Relaxed structures: Rh2CuGe

In Rh2CuGe, one Rh atom in 16 was replaced by Fe, Ru or Ir. All runs used one cell of 32 atoms, in which the atoms and the lattice relaxed.

Rh2CuGe (Fm-3m), relaxed in r2SCAN+rVV10 (our DFT code):
{"group": "Fm-3m", "cell": {"a": 5.914}, "sites": [["Cu", "4a", 0, 0, 0], ["Ge", "4b", 0, 0, 0.5], ["Rh", "8c", 0.25, 0.25, 0.25]]}

Rh2CuGe (Fm-3m), relaxed in HISS (our DFT code):
{"group": "Fm-3m", "cell": {"a": 5.897}, "sites": [["Cu", "4a", 0, 0, 0], ["Ge", "4b", 0, 0, 0.5], ["Rh", "8c", 0.25, 0.25, 0.25]]}

Fe substituting for Rh in Rh2CuGe (Fm-3m), 1 in 16, spin-polarized, relaxed in r2SCAN (our DFT code):
{"group": "F-43m", "cell": {"a": 11.871}, "sites": [["Cu", "16e", 0.1237, 0.1237, 0.1237], ["Cu", "16e", 0.124, 0.124, 0.624], ["Fe", "4a", 0, 0, 0], ["Ge", "16e", 0.1246, 0.1246, 0.3754], ["Ge", "16e", 0.1285, 0.1285, 0.8715], ["Rh", "4b", 0, 0, 0.5], ["Rh", "4c", 0.25, 0.25, 0.25], ["Rh", "4d", 0.25, 0.25, 0.75], ["Rh", "24f", 0, 0, 0.2446], ["Rh", "24g", 0.0018, 0.25, 0.25]]}

Fe substituting for Rh in Rh2CuGe (Fm-3m), 1 in 16, spin-polarized, relaxed in PBEsol (our DFT code):
{"group": "F-43m", "cell": {"a": 11.803}, "sites": [["Cu", "16e", 0.1229, 0.1229, 0.1229], ["Cu", "16e", 0.1248, 0.1248, 0.6248], ["Fe", "4a", 0, 0, 0], ["Ge", "16e", 0.1248, 0.1248, 0.3752], ["Ge", "16e", 0.125, 0.125, 0.875], ["Rh", "4b", 0, 0, 0.5], ["Rh", "4c", 0.25, 0.25, 0.25], ["Rh", "4d", 0.25, 0.25, 0.75], ["Rh", "24f", 0, 0, 0.2481], ["Rh", "24g", 0.0011, 0.25, 0.25]]}

Fe substituting for Rh in Rh2CuGe (Fm-3m), 1 in 16, spin-polarized, relaxed in r2SCAN+rVV10 (our DFT code):
{"group": "F-43m", "cell": {"a": 11.827}, "sites": [["Cu", "16e", 0.1238, 0.1238, 0.1238], ["Cu", "16e", 0.124, 0.124, 0.624], ["Fe", "4a", 0, 0, 0], ["Ge", "16e", 0.1246, 0.1246, 0.3754], ["Ge", "16e", 0.1283, 0.1283, 0.8717], ["Rh", "4b", 0, 0, 0.5], ["Rh", "4c", 0.25, 0.25, 0.25], ["Rh", "4d", 0.25, 0.25, 0.75], ["Rh", "24f", 0, 0, 0.2444], ["Rh", "24g", 0.0018, 0.25, 0.25]]}

Fe substituting for Rh in Rh2CuGe (Fm-3m), 1 in 16, spin-polarized, relaxed in HSE06 (our DFT code):
{"group": "F-43m", "cell": {"a": 11.861}, "sites": [["Cu", "16e", 0.1237, 0.1237, 0.6237], ["Cu", "16e", 0.1247, 0.1247, 0.1247], ["Fe", "4a", 0, 0, 0], ["Ge", "16e", 0.1247, 0.1247, 0.3753], ["Ge", "16e", 0.1299, 0.1299, 0.8701], ["Rh", "4b", 0, 0, 0.5], ["Rh", "4c", 0.25, 0.25, 0.25], ["Rh", "4d", 0.25, 0.25, 0.75], ["Rh", "24f", 0, 0, 0.2437], ["Rh", "24g", 0.0014, 0.25, 0.25]]}

Fe substituting for Rh in Rh2CuGe (Fm-3m), 1 in 16, spin-polarized, relaxed in HISS (our DFT code):
{"group": "F-43m", "cell": {"a": 11.812}, "sites": [["Cu", "16e", 0.1236, 0.1236, 0.6236], ["Cu", "16e", 0.125, 0.125, 0.125], ["Fe", "4a", 0, 0, 0], ["Ge", "16e", 0.1246, 0.1246, 0.3754], ["Ge", "16e", 0.13, 0.13, 0.87], ["Rh", "4b", 0, 0, 0.5], ["Rh", "4c", 0.25, 0.25, 0.25], ["Rh", "4d", 0.25, 0.25, 0.75], ["Rh", "24f", 0, 0, 0.2437], ["Rh", "24g", 0.0012, 0.25, 0.25]]}

Ru substituting for Rh in Rh2CuGe (Fm-3m), 1 in 16, relaxed in r2SCAN (our DFT code):
{"group": "F-43m", "cell": {"a": 11.864}, "sites": [["Cu", "16e", 0.125, 0.125, 0.125], ["Cu", "16e", 0.1252, 0.1252, 0.6252], ["Ge", "16e", 0.124, 0.124, 0.876], ["Ge", "16e", 0.1249, 0.1249, 0.3751], ["Rh", "4b", 0, 0, 0.5], ["Rh", "4c", 0.25, 0.25, 0.25], ["Rh", "4d", 0.25, 0.25, 0.75], ["Rh", "24f", 0, 0, 0.2509], ["Rh", "24g", 0.0001, 0.25, 0.25], ["Ru", "4a", 0, 0, 0]]}

Ru substituting for Rh in Rh2CuGe (Fm-3m), 1 in 16, relaxed in PBEsol (our DFT code):
{"group": "F-43m", "cell": {"a": 11.821}, "sites": [["Cu", "16e", 0.1249, 0.1249, 0.1249], ["Cu", "16e", 0.1252, 0.1252, 0.6252], ["Ge", "16e", 0.1242, 0.1242, 0.8758], ["Ge", "16e", 0.1249, 0.1249, 0.3751], ["Rh", "4b", 0, 0, 0.5], ["Rh", "4c", 0.25, 0.25, 0.25], ["Rh", "4d", 0.25, 0.25, 0.75], ["Rh", "24f", 0, 0, 0.2508], ["Rh", "24g", 0.0001, 0.25, 0.25], ["Ru", "4a", 0, 0, 0]]}

Ru substituting for Rh in Rh2CuGe (Fm-3m), 1 in 16, relaxed in r2SCAN+rVV10 (our DFT code):
{"group": "F-43m", "cell": {"a": 11.826}, "sites": [["Cu", "16e", 0.125, 0.125, 0.125], ["Cu", "16e", 0.1252, 0.1252, 0.6252], ["Ge", "16e", 0.1241, 0.1241, 0.8759], ["Ge", "16e", 0.1249, 0.1249, 0.3751], ["Rh", "4b", 0, 0, 0.5], ["Rh", "4c", 0.25, 0.25, 0.25], ["Rh", "4d", 0.25, 0.25, 0.75], ["Rh", "24f", 0, 0, 0.2508], ["Rh", "24g", 0.0001, 0.25, 0.25], ["Ru", "4a", 0, 0, 0]]}

Ru substituting for Rh in Rh2CuGe (Fm-3m), 1 in 16, relaxed in HSE06 (our DFT code):
{"group": "F-43m", "cell": {"a": 11.841}, "sites": [["Cu", "16e", 0.125, 0.125, 0.125], ["Cu", "16e", 0.1253, 0.1253, 0.6253], ["Ge", "16e", 0.1239, 0.1239, 0.8761], ["Ge", "16e", 0.1249, 0.1249, 0.3751], ["Rh", "4b", 0, 0, 0.5], ["Rh", "4c", 0.25, 0.25, 0.25], ["Rh", "4d", 0.25, 0.25, 0.75], ["Rh", "24f", 0, 0, 0.2509], ["Rh", "24g", 0.0001, 0.25, 0.25], ["Ru", "4a", 0, 0, 0]]}

Ru substituting for Rh in Rh2CuGe (Fm-3m), 1 in 16, relaxed in HISS (our DFT code):
{"group": "F-43m", "cell": {"a": 11.791}, "sites": [["Cu", "16e", 0.1251, 0.1251, 0.1251], ["Cu", "16e", 0.1253, 0.1253, 0.6253], ["Ge", "16e", 0.1238, 0.1238, 0.8762], ["Ge", "16e", 0.1249, 0.1249, 0.3751], ["Rh", "4b", 0, 0, 0.5], ["Rh", "4c", 0.25, 0.25, 0.25], ["Rh", "4d", 0.25, 0.25, 0.75], ["Rh", "24f", 0, 0, 0.2508], ["Rh", "24g", 0.0001, 0.25, 0.25], ["Ru", "4a", 0, 0, 0]]}

Ir substituting for Rh in Rh2CuGe (Fm-3m), 1 in 16, relaxed in r2SCAN (our DFT code):
{"group": "F-43m", "cell": {"a": 11.871}, "sites": [["Cu", "16e", 0.1249, 0.1249, 0.6249], ["Cu", "16e", 0.1253, 0.1253, 0.1253], ["Ge", "16e", 0.125, 0.125, 0.375], ["Ge", "16e", 0.1253, 0.1253, 0.8747], ["Ir", "4a", 0, 0, 0], ["Rh", "4b", 0, 0, 0.5], ["Rh", "4c", 0.25, 0.25, 0.25], ["Rh", "4d", 0.25, 0.25, 0.75], ["Rh", "24f", 0, 0, 0.25], ["Rh", "24g", 0.0002, 0.25, 0.75]]}

Ir substituting for Rh in Rh2CuGe (Fm-3m), 1 in 16, relaxed in PBEsol (our DFT code):
{"group": "F-43m", "cell": {"a": 11.828}, "sites": [["Cu", "16e", 0.1249, 0.1249, 0.6249], ["Cu", "16e", 0.1253, 0.1253, 0.1253], ["Ge", "16e", 0.1249, 0.1249, 0.3751], ["Ge", "16e", 0.1254, 0.1254, 0.8746], ["Ir", "4a", 0, 0, 0], ["Rh", "4b", 0, 0, 0.5], ["Rh", "4c", 0.25, 0.25, 0.25], ["Rh", "4d", 0.25, 0.25, 0.75], ["Rh", "24f", 0, 0, 0.2499], ["Rh", "24g", 0.0001, 0.25, 0.75]]}

Ir substituting for Rh in Rh2CuGe (Fm-3m), 1 in 16, relaxed in vdW-DF3-opt2 (Quantum ESPRESSO):
{"group": "F-43m", "cell": {"a": 11.901}, "sites": [["Cu", "16e", 0.1249, 0.1249, 0.6249], ["Cu", "16e", 0.1253, 0.1253, 0.1253], ["Ge", "16e", 0.125, 0.125, 0.375], ["Ge", "16e", 0.1254, 0.1254, 0.8746], ["Ir", "4a", 0, 0, 0], ["Rh", "4b", 0, 0, 0.5], ["Rh", "4c", 0.25, 0.25, 0.25], ["Rh", "4d", 0.25, 0.25, 0.75], ["Rh", "24f", 0, 0, 0.25], ["Rh", "24g", 0.0002, 0.25, 0.75]]}

Ir substituting for Rh in Rh2CuGe (Fm-3m), 1 in 16, relaxed in r2SCAN+rVV10 (our DFT code):
{"group": "F-43m", "cell": {"a": 11.833}, "sites": [["Cu", "16e", 0.1249, 0.1249, 0.6249], ["Cu", "16e", 0.1253, 0.1253, 0.1253], ["Ge", "16e", 0.125, 0.125, 0.375], ["Ge", "16e", 0.1253, 0.1253, 0.8747], ["Ir", "4a", 0, 0, 0], ["Rh", "4b", 0, 0, 0.5], ["Rh", "4c", 0.25, 0.25, 0.25], ["Rh", "4d", 0.25, 0.25, 0.75], ["Rh", "24f", 0, 0, 0.25], ["Rh", "24g", 0.0002, 0.25, 0.75]]}

Ir substituting for Rh in Rh2CuGe (Fm-3m), 1 in 16, relaxed in HSE06 (our DFT code):
{"group": "F-43m", "cell": {"a": 11.848}, "sites": [["Cu", "16e", 0.125, 0.125, 0.625], ["Cu", "16e", 0.1254, 0.1254, 0.1254], ["Ge", "16e", 0.125, 0.125, 0.375], ["Ge", "16e", 0.1253, 0.1253, 0.8747], ["Ir", "4a", 0, 0, 0], ["Rh", "4b", 0, 0, 0.5], ["Rh", "4c", 0.25, 0.25, 0.25], ["Rh", "4d", 0.25, 0.25, 0.75], ["Rh", "24f", 0, 0, 0.25], ["Rh", "24g", 0.0002, 0.25, 0.75]]}

Ir substituting for Rh in Rh2CuGe (Fm-3m), 1 in 16, relaxed in HISS (our DFT code):
{"group": "F-43m", "cell": {"a": 11.798}, "sites": [["Cu", "16e", 0.125, 0.125, 0.625], ["Cu", "16e", 0.1255, 0.1255, 0.1255], ["Ge", "16e", 0.125, 0.125, 0.375], ["Ge", "16e", 0.1252, 0.1252, 0.8748], ["Ir", "4a", 0, 0, 0], ["Rh", "4b", 0, 0, 0.5], ["Rh", "4c", 0.25, 0.25, 0.25], ["Rh", "4d", 0.25, 0.25, 0.75], ["Rh", "24f", 0, 0, 0.2499], ["Rh", "24g", 0.0002, 0.25, 0.75]]}
